Relaxed structures: ZrHfN2

Films of ZrHfN2 with (110) faces were cut to different thicknesses. Each has the bulk's composition, and bare surfaces. Indices refer to the conventional cell of the ordered crystal (P4/mmm). On the cubic axes of the simpler crystal in which Hf and Zr aren't told apart, (110) is of the type {100}. The in-plane lattice was held at the bulk's, and all atoms relaxed.

The (110) surface of ZrHfN2 (P4/mmm), 9.1 Å film, relaxed in PBEsol:
16
Lattice="4.5301 0 0 0 4.5252 0 0 0 19.7878" pbc="T T F"
N 0 0 6.424
N 2.265 2.263 6.474
Hf 2.265 0 6.62
Zr 0 2.263 6.593
N 2.265 0 8.74
N 0 2.263 8.74
Zr 0 0 8.77
Hf 2.265 2.263 8.79
N 0 0 11.048
Hf 2.265 0 10.998
Zr 0 2.263 11.018
N 2.265 2.263 11.048
Zr 0 0 13.195
Hf 2.265 2.263 13.168
N 2.265 0 13.313
N 0 2.263 13.364
